Relaxed structures: Pt3Cu4

Films of Pt3Cu4 were cut with (001) or (101) faces. Each has the bulk's composition, and bare surfaces. Indices refer to the conventional cell of the ordered crystal (I4/mmm). On the tetragonal axes of the simpler crystal in which Cu and Pt aren't told apart, (001) is of the type {001} and (101) is of the type {701}. The in-plane lattice was held at the bulk's, and all atoms relaxed.

The (001) surface of Pt3Cu4 (I4/mmm), 12.1 Å film, relaxed in r2SCAN:
7
Lattice="2.7491 0 0 0 2.7491 0 0 0 23.1018" pbc="T T F"
Pt 0 0 6.522
Cu 1.375 1.375 8.25
Cu 0 0 9.802
Pt 1.375 1.375 11.551
Cu 0 0 13.3
Cu 1.375 1.375 14.852
Pt 0 0 16.58

The (001) surface of Pt3Cu4 (I4/mmm), 12.1 Å film, relaxed in PBEsol:
7
Lattice="2.7346 0 0 0 2.7346 0 0 0 23.1018" pbc="T T F"
Pt 0 0 6.532
Cu 1.367 1.367 8.258
Cu 0 0 9.809
Pt 1.367 1.367 11.551
Cu 0 0 13.293
Cu 1.367 1.367 14.844
Pt 0 0 16.569

The (101) surface of Pt3Cu4 (I4/mmm), 8.2 Å film, relaxed in r2SCAN:
21
Lattice="2.7491 0 0 -1.3746 12.2486 0 0 0 20.7594" pbc="T T F"
Cu 1.375 1.977 6.493
Pt 1.375 4.595 6.952
Cu 1.375 8.577 7.322
Pt 0 0.14 7.69
Pt 0 6.574 8.192
Cu 0 2.871 8.276
Cu 0 10.275 8.546
Cu 1.375 1.36 9.553
Pt 1.375 4.503 9.742
Cu 1.375 8.324 9.687
Pt 1.375 11.633 10.38
Pt 0 6.515 11.018
Cu 0 2.694 11.073
Cu 0 9.658 11.207
Cu 1.375 0.743 12.213
Cu 1.375 8.148 12.484
Pt 1.375 4.444 12.568
Pt 1.375 10.878 13.07
Cu 0 2.441 13.438
Pt 0 6.423 13.808
Cu 0 9.041 14.267

The (101) surface of Pt3Cu4 (I4/mmm), 8.2 Å film, relaxed in PBEsol:
21
Lattice="2.7346 0 0 -1.3673 12.2018 0 0 0 20.7594" pbc="T T F"
Cu 1.367 1.96 6.517
Pt 1.367 4.571 6.962
Cu 1.367 8.531 7.332
Pt 0 0.134 7.719
Pt 0 6.528 8.201
Cu 0 2.859 8.293
Cu 0 10.224 8.56
Cu 1.367 1.359 9.571
Pt 1.367 4.504 9.737
Cu 1.367 8.27 9.689
Pt 1.367 11.589 10.38
Pt 0 6.472 11.023
Cu 0 2.706 11.071
Cu 0 9.617 11.188
Cu 1.367 0.752 12.2
Cu 1.367 8.117 12.467
Pt 1.367 4.448 12.559
Pt 1.367 10.842 13.04
Cu 0 2.445 13.428
Pt 0 6.405 13.798
Cu 0 9.016 14.242
